Relaxed structures: Ir4Bi4Se3S

In Ir4Bi4Se3S, every Bi atom was replaced by As or Sb. Each began in the structure of Ir4Bi4Se3S, and the atoms and the lattice relaxed within its symmetry.

Ir4Bi4Se3S (R3), relaxed in SCAN+rVV10 (VASP):
{"group": "R3", "cell": {"a": 8.798, "c": 10.869}, "sites": [["Bi", "3a", 0, 0, 0.3728], ["Bi", "9b", 0.0886, 0.4132, 0.5432], ["Ir", "3a", 0, 0, 0.0156], ["Ir", "9b", 0.1594, 0.8113, 0.3276], ["S", "3a", 0, 0, 0.6195], ["Se", "9b", 0.0858, 0.672, 0.7933]]}

Ir4As4Se3S (R3), relaxed in PBEsol (our DFT code):
{"group": "R3", "cell": {"a": 8.311, "c": 10.294}, "sites": [["As", "3a", 0, 0, 0.3839], ["As", "9b", 0.0045, 0.2513, 0.8731], ["Ir", "3a", 0, 0, 0.9972], ["Ir", "9b", 0.1651, 0.3368, 0.3336], ["S", "3a", 0, 0, 0.6149], ["Se", "9b", 0.0881, 0.6767, 0.7947]]}

Ir4As4Se3S (R3), relaxed in r2SCAN (our DFT code):
{"group": "R3", "cell": {"a": 8.368, "c": 10.338}, "sites": [["As", "3a", 0, 0, 0.3849], ["As", "9b", 0.0064, 0.2523, 0.8728], ["Ir", "3a", 0, 0, 0.9958], ["Ir", "9b", 0.1631, 0.335, 0.3342], ["S", "3a", 0, 0, 0.614], ["Se", "9b", 0.0887, 0.6778, 0.7948]]}

Ir4As4Se3S (R3), relaxed in SCAN+rVV10 (VASP):
{"group": "R3", "cell": {"a": 8.291, "c": 10.24}, "sites": [["As", "3a", 0, 0, 0.3835], ["As", "9b", 0.0049, 0.2516, 0.8732], ["Ir", "3a", 0, 0, 0.9971], ["Ir", "9b", 0.1644, 0.3354, 0.3338], ["S", "3a", 0, 0, 0.6148], ["Se", "9b", 0.0884, 0.6772, 0.7946]]}

Ir4Sb4Se3S (R3), relaxed in SCAN+rVV10 (VASP):
{"group": "R3", "cell": {"a": 8.649, "c": 10.674}, "sites": [["Ir", "3a", 0, 0, 0.0067], ["Ir", "9b", 0.1643, 0.8231, 0.3306], ["S", "3a", 0, 0, 0.6183], ["Sb", "3a", 0, 0, 0.3782], ["Sb", "9b", 0.0853, 0.4162, 0.5416], ["Se", "9b", 0.0864, 0.6727, 0.7933]]}

Ir4Sb4Se3S (R3), held on the lattice of Ir4Bi4Se3S, relaxed in HSE06 (our DFT code):
{"group": "R3", "cell": {"a": 8.834, "c": 10.92}, "sites": [["Ir", "3a", 0, 0, 0.0045], ["Ir", "9b", 0.1656, 0.8259, 0.3315], ["S", "3a", 0, 0, 0.6164], ["Sb", "3a", 0, 0, 0.3809], ["Sb", "9b", 0.0008, 0.2497, 0.8742], ["Se", "9b", 0.0872, 0.6741, 0.7938]]}

Ir4Sb4Se3S (R3), held on the lattice of Ir4Bi4Se3S, relaxed in PBEsol (our DFT code):
{"group": "R3", "cell": {"a": 8.815, "c": 10.924}, "sites": [["Ir", "3a", 0, 0, 0.0058], ["Ir", "9b", 0.1656, 0.8239, 0.3309], ["S", "3a", 0, 0, 0.6179], ["Sb", "3a", 0, 0, 0.3792], ["Sb", "9b", 0.085, 0.4167, 0.5413], ["Se", "9b", 0.0863, 0.6726, 0.7935]]}

Ir4Sb4Se3S (R3), held on the lattice of Ir4Bi4Se3S, relaxed in r2SCAN (our DFT code):
{"group": "R3", "cell": {"a": 8.892, "c": 10.992}, "sites": [["Ir", "3a", 0, 0, 0.0028], ["Ir", "9b", 0.1665, 0.8281, 0.3321], ["S", "3a", 0, 0, 0.617], ["Sb", "3a", 0, 0, 0.3809], ["Sb", "9b", 0.0008, 0.2498, 0.8741], ["Se", "9b", 0.087, 0.6735, 0.7936]]}

Ir4Sb4Se3S (R3), held on the lattice of Ir4Bi4Se3S, relaxed in SCAN+rVV10 (VASP):
{"group": "R3", "cell": {"a": 8.798, "c": 10.868}, "sites": [["Ir", "3a", 0, 0, 0.0043], ["Ir", "9b", 0.1653, 0.8263, 0.3316], ["S", "3a", 0, 0, 0.6185], ["Sb", "3a", 0, 0, 0.379], ["Sb", "9b", 0.0847, 0.4165, 0.5413], ["Se", "9b", 0.0866, 0.6726, 0.7932]]}
